Computed properties of TaSbS5 (Amm2)

TaSbS5 was built from TaNbO5 (Pm; itself made from Ta2O5 by substitution) by replacing O by S, then replacing Nb by Sb.

How was it computed?
The geometry is from PBEsol (VASP, 500 eV cutoff) under symmetry constraints. Values from the machine-learned potential SevenNet-0 follow a separate relaxation.

Computing times, on virtual CPUs of a shared server
Method | k-points | One run
PBEsol (VASP) | 8×9×8 | 2.9 min on 2 CPUs
r2SCAN (VASP) | 8×9×8 | 4.4 min on 4 CPUs
SevenNet-0 | n/a | under 1 s on 1 CPU
One run is the wall time to compute the 7-atom cell from scratch, at fixed geometry with those k-points, plus any analysis of its bands, orbitals and charges, which differs between methods.

An atom moved by 1.3 Å as the cell relaxed, so its bonds may not be those that it was built with. A machine-learned potential finds that this structure, once disturbed, distorts and gains at least 191 meV per atom. The density of states is a broadened average over interpolated bands, and can be 20% or more from the value at the Fermi level itself. The orbitals' densities at the program's own Fermi level add up to more than the PBEsol density of states. Two such values in three are over 10% too low, and some by half. The formation energy's elemental references include the S8 molecule.

What does the calculation predict?
Method | Formation energy (eV/atom) | Volume per atom (Å³) | Density of states at E_F (states/eV per atom)
PBEsol | −0.235 | 26.40 | 0.20
SevenNet-0 | −0.275 | 26.24 | n/a

It has no band gap in PBEsol, and the states at the Fermi level are mainly S p.

What is known of its stability?
At 0 K, SevenNet-0 finds it unstable, with imaginary vibration at the zone centre (down to 99i cm⁻¹).

Where are the atoms?
data_TaSbS5
_symmetry_space_group_name_H-M 'Amm2'
_symmetry_Int_Tables_number 38
_cell_length_a 4.578
_cell_length_b 4.988
_cell_length_c 16.186
_cell_angle_alpha 90
_cell_angle_beta 90
_cell_angle_gamma 90
loop_
_atom_site_label
_atom_site_fract_x
_atom_site_fract_y
_atom_site_fract_z
S1 0.5 0 0.9141
S2 0.5 0 0.1295
S3 0 0 0.2969
S4 0 0 0.6767
S5 0 0 0.0007
Sb1 0 0 0.8337
Ta1 0 0 0.1484